SnGe7SSe7 (Pm)

The starting structure is that of GeSe (Pnma), with 1/8 of the Ge replaced by Sn and 1/8 of the Se replaced by S in one ordered arrangement.

How was it computed?
rVV10: plane-wave DFT (our DFT code), gave the structure
HSE06@PBE: hybrid DFT (GPAW), at the rVV10 geometry
r2SCAN: meta-GGA DFT (our DFT code), at the rVV10 geometry

Computing times, on virtual CPUs of a shared Intel Xeon (Granite Rapids) server
Method | k-points | One run
rVV10 (our DFT code) | 6×6×1 | 2.6 min on 2 CPUs
r2SCAN (our DFT code) | 6×6×1 | 1.9 min on 2 CPUs
HSE06@PBE (GPAW) | 3×4×1 | not given
One run is the wall time to compute the 16-atom cell from scratch, at fixed geometry with those k-points, plus any analysis of its bands, orbitals and charges, which differs between methods.

The HSE06@PBE k-mesh misses a band edge, which was reached by a step of 0.14 eV along the rVV10 bands. The formation energy's elemental references include the S8 molecule. The geometry comes from the rVV10 functional, which tends to make lattice constants too large, by up to about 3%.

Where are the atoms?
The crystal is monoclinic (Pm). Its primitive cell in POSCAR format:
SnGe7SSe7
1.0
-0.0369 0 -4.5144
0 3.9554 0
22.5785 0 0.0008
S Ge Se Sn
1 7 7 1
Direct
0.0065 0 0.1759
0.1269 0.5 0.9406
0.87 0 0.5588
0.6199 0 0.8182
0.1291 0.5 0.4329
0.8898 0 0.0698
0.6219 0 0.3088
0.3567 0.5 0.1889
0.4851 0.5 0.5669
0.5109 0 0.9312
0.9652 0 0.6734
0.0044 0.5 0.8264
0.5033 0.5 0.0764
0.511 0 0.4221
0.0046 0.5 0.3185
0.3948 0.5 0.6911

What is known of its stability?
The polar vibrations of monochalcogenides of Ge, Sn or Pb are sensitive to the pseudopotential, the basis and, with a narrow gap or none, the k-mesh. Under one functional, two programs can differ on them by tens of cm⁻¹, and even on whether the cell is stable, so a difference between methods needn't come from the functional. At 0 K, rVV10 finds no imaginary vibration at the zone centre.

What does the calculation predict?
Property | Method and value
Band gap (eV) | rVV10 gives 0.71, HSE06@PBE gives 1.21, r2SCAN gives 0.92
Formation energy (eV/atom) | rVV10 gives −0.303
Volume per atom (Å³) | rVV10 gives 25.20
Harmonic-mean electron mass (m_e) | r2SCAN gives 0.291

In rVV10 the gap is indirect; the valence edge is mainly Se p; the conduction edge is mainly Sn p, Ge p and Se p.